Relaxed structures: Ba2PbTiO6

In Ba2PbTiO6, every Ti atom was replaced by Sn or Hf. Each began in the structure of Ba2PbTiO6, and the atoms and the lattice relaxed within its symmetry.

Ba2PbHfO6 (P4/mmm), relaxed in PBE:
{"group": "P4/mmm", "cell": {"a": 6.029, "c": 4.276}, "sites": [["Ba", "2f", 0, 0.5, 0], ["Hf", "1b", 0, 0, 0.5], ["O", "1a", 0, 0, 0], ["O", "1c", 0.5, 0.5, 0], ["O", "4k", 0.2437, 0.2437, 0.5], ["Pb", "1d", 0.5, 0.5, 0.5]]}
